Relaxed structures: Zr4PdAg

In Zr4PdAg, every Zr atom was replaced by Sc, Ti, Nb or Hf. Each began in the structure of Zr4PdAg, and the atoms and the lattice relaxed within its symmetry.

Zr4PdAg (Cmmm), relaxed in r2SCAN (our DFT code):
{"group": "Cmmm", "cell": {"a": 4.592, "b": 11.733, "c": 4.602}, "sites": [["Ag", "2c", 0, 0.5, 0.5], ["Pd", "2a", 0, 0, 0], ["Zr", "4i", 0, 0.3407, 0], ["Zr", "4j", 0, 0.1605, 0.5]]}

Zr4PdAg (Cmmm), relaxed in PBEsol (our DFT code):
{"group": "Cmmm", "cell": {"a": 4.554, "b": 11.546, "c": 4.565}, "sites": [["Ag", "2c", 0, 0.5, 0.5], ["Pd", "2a", 0, 0, 0], ["Zr", "4i", 0, 0.341, 0], ["Zr", "4j", 0, 0.16, 0.5]]}

Zr4PdAg (Cmmm), relaxed in optB88-vdW (VASP):
{"group": "Cmmm", "cell": {"a": 4.598, "b": 11.7, "c": 4.61}, "sites": [["Ag", "2c", 0, 0.5, 0.5], ["Pd", "2a", 0, 0, 0], ["Zr", "4i", 0, 0.3402, 0], ["Zr", "4j", 0, 0.1608, 0.5]]}

Zr4PdAg (Cmmm), relaxed in rMS-RPBEl (VASP):
{"group": "Cmmm", "cell": {"a": 4.609, "b": 11.666, "c": 4.618}, "sites": [["Ag", "2c", 0, 0.5, 0.5], ["Pd", "2a", 0, 0, 0], ["Zr", "4i", 0, 0.3411, 0], ["Zr", "4j", 0, 0.16, 0.5]]}

Zr4PdAg (Cmmm), relaxed in r2SCAN+SOC (our DFT code):
{"group": "Cmmm", "cell": {"a": 4.589, "b": 11.74, "c": 4.6}, "sites": [["Ag", "2c", 0, 0.5, 0.5], ["Pd", "2a", 0, 0, 0], ["Zr", "4i", 0, 0.3408, 0], ["Zr", "4j", 0, 0.1605, 0.5]]}

Zr4PdAg (Cmmm), relaxed in HSE06 (our DFT code):
{"group": "Cmmm", "cell": {"a": 4.583, "b": 11.778, "c": 4.597}, "sites": [["Ag", "2c", 0, 0.5, 0.5], ["Pd", "2a", 0, 0, 0], ["Zr", "4i", 0, 0.3396, 0], ["Zr", "4j", 0, 0.1617, 0.5]]}

Zr4PdAg (Cmmm), relaxed in HISS+SOC (our DFT code):
{"group": "Cmmm", "cell": {"a": 4.583, "b": 11.824, "c": 4.592}, "sites": [["Ag", "2c", 0, 0.5, 0.5], ["Pd", "2a", 0, 0, 0], ["Zr", "4i", 0, 0.3393, 0], ["Zr", "4j", 0, 0.1621, 0.5]]}

Zr4PdAg (Cmmm), relaxed in rev-vdW-DF2 (CP2K):
{"group": "Cmmm", "cell": {"a": 4.609, "b": 11.634, "c": 4.62}, "sites": [["Ag", "2c", 0, 0.5, 0.5], ["Pd", "2a", 0, 0, 0], ["Zr", "4i", 0, 0.3407, 0], ["Zr", "4j", 0, 0.1603, 0.5]]}

Zr4PdAg (Cmmm), relaxed in LDA (SIESTA):
{"group": "Cmmm", "cell": {"a": 4.537, "b": 11.344, "c": 4.544}, "sites": [["Ag", "2c", 0, 0.5, 0.5], ["Pd", "2a", 0, 0, 0], ["Zr", "4i", 0, 0.3414, 0], ["Zr", "4j", 0, 0.1595, 0.5]]}

Sc4PdAg (Cmmm), relaxed in PBEsol (our DFT code):
{"group": "Cmmm", "cell": {"a": 4.641, "b": 11.358, "c": 4.65}, "sites": [["Ag", "2c", 0, 0.5, 0.5], ["Pd", "2a", 0, 0, 0], ["Sc", "4i", 0, 0.3529, 0], ["Sc", "4j", 0, 0.1479, 0.5]]}

Sc4PdAg (Cmmm), relaxed in r2SCAN+SOC (our DFT code):
{"group": "Cmmm", "cell": {"a": 4.653, "b": 11.723, "c": 4.676}, "sites": [["Ag", "2c", 0, 0.5, 0.5], ["Pd", "2a", 0, 0, 0], ["Sc", "4i", 0, 0.3559, 0], ["Sc", "4j", 0, 0.1459, 0.5]]}

Sc4PdAg (Cmmm), relaxed in HSE06 (our DFT code):
{"group": "Cmmm", "cell": {"a": 4.646, "b": 11.944, "c": 4.665}, "sites": [["Ag", "2c", 0, 0.5, 0.5], ["Pd", "2a", 0, 0, 0], ["Sc", "4i", 0, 0.3576, 0], ["Sc", "4j", 0, 0.1445, 0.5]]}

Sc4PdAg (Cmmm), relaxed in HISS+SOC (our DFT code):
{"group": "Cmmm", "cell": {"a": 4.647, "b": 11.969, "c": 4.665}, "sites": [["Ag", "2c", 0, 0.5, 0.5], ["Pd", "2a", 0, 0, 0], ["Sc", "4i", 0, 0.3577, 0], ["Sc", "4j", 0, 0.1442, 0.5]]}

Ti4PdAg (Cmmm), relaxed in PBEsol (our DFT code):
{"group": "Cmmm", "cell": {"a": 4.119, "b": 11.39, "c": 4.119}, "sites": [["Ag", "2c", 0, 0.5, 0.5], ["Pd", "2a", 0, 0, 0], ["Ti", "4i", 0, 0.332, 0], ["Ti", "4j", 0, 0.1686, 0.5]]}

Ti4PdAg (Cmmm), relaxed in r2SCAN+SOC (our DFT code):
{"group": "Cmmm", "cell": {"a": 4.151, "b": 11.499, "c": 4.152}, "sites": [["Ag", "2c", 0, 0.5, 0.5], ["Pd", "2a", 0, 0, 0], ["Ti", "4i", 0, 0.3319, 0], ["Ti", "4j", 0, 0.1688, 0.5]]}

Ti4PdAg (Cmmm), relaxed in HSE06 (our DFT code):
{"group": "Cmmm", "cell": {"a": 4.143, "b": 11.54, "c": 4.143}, "sites": [["Ag", "2c", 0, 0.5, 0.5], ["Pd", "2a", 0, 0, 0], ["Ti", "4i", 0, 0.3306, 0], ["Ti", "4j", 0, 0.17, 0.5]]}

Ti4PdAg (Cmmm), relaxed in HISS+SOC (our DFT code):
{"group": "Cmmm", "cell": {"a": 4.128, "b": 11.55, "c": 4.13}, "sites": [["Ag", "2c", 0, 0.5, 0.5], ["Pd", "2a", 0, 0, 0], ["Ti", "4i", 0, 0.3303, 0], ["Ti", "4j", 0, 0.1705, 0.5]]}

Nb4PdAg (Cmmm), relaxed in optB88-vdW (VASP):
{"group": "Cmmm", "cell": {"a": 3.512, "b": 13.584, "c": 4.346}, "sites": [["Ag", "2c", 0, 0.5, 0.5], ["Nb", "4i", 0, 0.3351, 0], ["Nb", "4j", 0, 0.1675, 0.5], ["Pd", "2a", 0, 0, 0]]}

Nb4PdAg (Cmmm), relaxed in rMS-RPBEl (VASP):
{"group": "Cmmm", "cell": {"a": 3.504, "b": 13.506, "c": 4.319}, "sites": [["Ag", "2c", 0, 0.5, 0.5], ["Nb", "4i", 0, 0.3355, 0], ["Nb", "4j", 0, 0.167, 0.5], ["Pd", "2a", 0, 0, 0]]}

Nb4PdAg (Cmmm), relaxed in HISS+SOC (our DFT code):
{"group": "Cmmm", "cell": {"a": 3.489, "b": 13.562, "c": 4.304}, "sites": [["Ag", "2c", 0, 0.5, 0.5], ["Nb", "4i", 0, 0.3348, 0], ["Nb", "4j", 0, 0.1679, 0.5], ["Pd", "2a", 0, 0, 0]]}

Nb4PdAg (Cmmm), relaxed in LDA (SIESTA):
{"group": "Cmmm", "cell": {"a": 3.457, "b": 13.351, "c": 4.261}, "sites": [["Ag", "2c", 0, 0.5, 0.5], ["Nb", "4i", 0, 0.3361, 0], ["Nb", "4j", 0, 0.1665, 0.5], ["Pd", "2a", 0, 0, 0]]}

Hf4PdAg (Cmmm), relaxed in r2SCAN (our DFT code):
{"group": "Cmmm", "cell": {"a": 4.518, "b": 11.658, "c": 4.52}, "sites": [["Ag", "2c", 0, 0.5, 0.5], ["Hf", "4i", 0, 0.3388, 0], ["Hf", "4j", 0, 0.1624, 0.5], ["Pd", "2a", 0, 0, 0]]}

Hf4PdAg (Cmmm), relaxed in PBEsol (our DFT code):
{"group": "Cmmm", "cell": {"a": 4.488, "b": 11.53, "c": 4.49}, "sites": [["Ag", "2c", 0, 0.5, 0.5], ["Hf", "4i", 0, 0.3389, 0], ["Hf", "4j", 0, 0.162, 0.5], ["Pd", "2a", 0, 0, 0]]}

Hf4PdAg (Cmmm), relaxed in r2SCAN+SOC (our DFT code):
{"group": "Cmmm", "cell": {"a": 4.517, "b": 11.64, "c": 4.519}, "sites": [["Ag", "2c", 0, 0.5, 0.5], ["Hf", "4i", 0, 0.3389, 0], ["Hf", "4j", 0, 0.1623, 0.5], ["Pd", "2a", 0, 0, 0]]}

Hf4PdAg (Cmmm), relaxed in HSE06 (our DFT code):
{"group": "Cmmm", "cell": {"a": 4.526, "b": 11.769, "c": 4.532}, "sites": [["Ag", "2c", 0, 0.5, 0.5], ["Hf", "4i", 0, 0.3379, 0], ["Hf", "4j", 0, 0.1634, 0.5], ["Pd", "2a", 0, 0, 0]]}

Hf4PdAg (Cmmm), relaxed in HISS+SOC (our DFT code):
{"group": "Cmmm", "cell": {"a": 4.515, "b": 11.794, "c": 4.522}, "sites": [["Ag", "2c", 0, 0.5, 0.5], ["Hf", "4i", 0, 0.3377, 0], ["Hf", "4j", 0, 0.1636, 0.5], ["Pd", "2a", 0, 0, 0]]}

Nb4PdAg (Cmmm), held on the lattice of Zr4PdAg, relaxed in r2SCAN (our DFT code):
{"group": "Cmmm", "cell": {"a": 4.591, "b": 11.734, "c": 4.601}, "sites": [["Ag", "2c", 0, 0.5, 0.5], ["Nb", "4i", 0, 0.3335, 0], ["Nb", "4j", 0, 0.1674, 0.5], ["Pd", "2a", 0, 0, 0]]}

Nb4PdAg (Cmmm), held on the lattice of Zr4PdAg, relaxed in PBEsol (our DFT code):
{"group": "Cmmm", "cell": {"a": 4.555, "b": 11.545, "c": 4.565}, "sites": [["Ag", "2c", 0, 0.5, 0.5], ["Nb", "4i", 0, 0.3333, 0], ["Nb", "4j", 0, 0.1675, 0.5], ["Pd", "2a", 0, 0, 0]]}

Nb4PdAg (Cmmm), held on the lattice of Zr4PdAg, relaxed in r2SCAN+SOC (our DFT code):
{"group": "Cmmm", "cell": {"a": 4.589, "b": 11.739, "c": 4.6}, "sites": [["Ag", "2c", 0, 0.5, 0.5], ["Nb", "4i", 0, 0.3341, 0], ["Nb", "4j", 0, 0.1666, 0.5], ["Pd", "2a", 0, 0, 0]]}

Nb4PdAg (Cmmm), held on the lattice of Zr4PdAg, relaxed in HSE06 (our DFT code):
{"group": "Cmmm", "cell": {"a": 4.583, "b": 11.776, "c": 4.597}, "sites": [["Ag", "2c", 0, 0.5, 0.5], ["Nb", "4i", 0, 0.335, 0], ["Nb", "4j", 0, 0.1647, 0.5], ["Pd", "2a", 0, 0, 0]]}

Nb4PdAg (Cmmm), held on the lattice of Zr4PdAg, relaxed in HISS+SOC (our DFT code):
{"group": "Cmmm", "cell": {"a": 4.582, "b": 11.828, "c": 4.591}, "sites": [["Ag", "2c", 0, 0.5, 0.5], ["Nb", "4i", 0, 0.3224, 0], ["Nb", "4j", 0, 0.1822, 0.5], ["Pd", "2a", 0, 0, 0]]}
